Relaxed structures: Cu

Biaxial strain was applied to pure Cu in the (001) plane. Positive strain is tensile. The atoms and the rest of the lattice relaxed, so that the only stress is the imposed one.

Cu (Fm-3m), +0.75% biaxial strain in the (001) plane, relaxed in PBEsol (our DFT code):
{"group": "I4/mmm", "cell": {"a": 2.538, "c": 3.521}, "sites": [["Cu", "2a", 0, 0, 0]]}

Cu (Fm-3m), +0.75% biaxial strain in the (001) plane, relaxed in PBE (VASP):
{"group": "I4/mmm", "cell": {"a": 2.589, "c": 3.591}, "sites": [["Cu", "2a", 0, 0, 0]]}

Cu (Fm-3m), +0.75% biaxial strain in the (001) plane, relaxed in r2SCAN (our DFT code):
{"group": "I4/mmm", "cell": {"a": 2.547, "c": 3.535}, "sites": [["Cu", "2a", 0, 0, 0]]}

Cu (Fm-3m), +0.75% biaxial strain in the (001) plane, relaxed in RPBE (SIESTA):
{"group": "I4/mmm", "cell": {"a": 2.617, "c": 3.631}, "sites": [["Cu", "2a", 0, 0, 0]]}

Cu (Fm-3m), +1.5% biaxial strain in the (001) plane, relaxed in PBEsol (our DFT code):
{"group": "I4/mmm", "cell": {"a": 2.557, "c": 3.481}, "sites": [["Cu", "2a", 0, 0, 0]]}

Cu (Fm-3m), +1.5% biaxial strain in the (001) plane, relaxed in PBE (VASP):
{"group": "I4/mmm", "cell": {"a": 2.608, "c": 3.55}, "sites": [["Cu", "2a", 0, 0, 0]]}

Cu (Fm-3m), +1.5% biaxial strain in the (001) plane, relaxed in r2SCAN (our DFT code):
{"group": "I4/mmm", "cell": {"a": 2.566, "c": 3.495}, "sites": [["Cu", "2a", 0, 0, 0]]}

Cu (Fm-3m), +1.5% biaxial strain in the (001) plane, relaxed in RPBE (SIESTA):
{"group": "I4/mmm", "cell": {"a": 2.637, "c": 3.587}, "sites": [["Cu", "2a", 0, 0, 0]]}

Cu (Fm-3m), +2.25% biaxial strain in the (001) plane, relaxed in PBEsol (our DFT code):
{"group": "I4/mmm", "cell": {"a": 2.576, "c": 3.44}, "sites": [["Cu", "2a", 0, 0, 0]]}

Cu (Fm-3m), +2.25% biaxial strain in the (001) plane, relaxed in PBE (VASP):
{"group": "I4/mmm", "cell": {"a": 2.628, "c": 3.506}, "sites": [["Cu", "2a", 0, 0, 0]]}

Cu (Fm-3m), +2.25% biaxial strain in the (001) plane, relaxed in r2SCAN (our DFT code):
{"group": "I4/mmm", "cell": {"a": 2.585, "c": 3.451}, "sites": [["Cu", "2a", 0, 0, 0]]}

Cu (Fm-3m), +2.25% biaxial strain in the (001) plane, relaxed in RPBE (SIESTA):
{"group": "I4/mmm", "cell": {"a": 2.656, "c": 3.534}, "sites": [["Cu", "2a", 0, 0, 0]]}

Cu (Fm-3m), +2.25% biaxial strain in the (001) plane, other dimensions held, relaxed in PBEsol (our DFT code):
{"group": "I4/mmm", "cell": {"a": 2.576, "c": 3.563}, "sites": [["Cu", "2a", 0, 0, 0]]}

Cu (Fm-3m), +2.25% biaxial strain in the (001) plane, other dimensions held, relaxed in PBE (VASP):
{"group": "I4/mmm", "cell": {"a": 2.628, "c": 3.634}, "sites": [["Cu", "2a", 0, 0, 0]]}

Cu (Fm-3m), +2.25% biaxial strain in the (001) plane, other dimensions held, relaxed in r2SCAN (our DFT code):
{"group": "I4/mmm", "cell": {"a": 2.585, "c": 3.576}, "sites": [["Cu", "2a", 0, 0, 0]]}

Cu (Fm-3m), +2.25% biaxial strain in the (001) plane, other dimensions held, relaxed in RPBE (SIESTA):
{"group": "I4/mmm", "cell": {"a": 2.656, "c": 3.674}, "sites": [["Cu", "2a", 0, 0, 0]]}
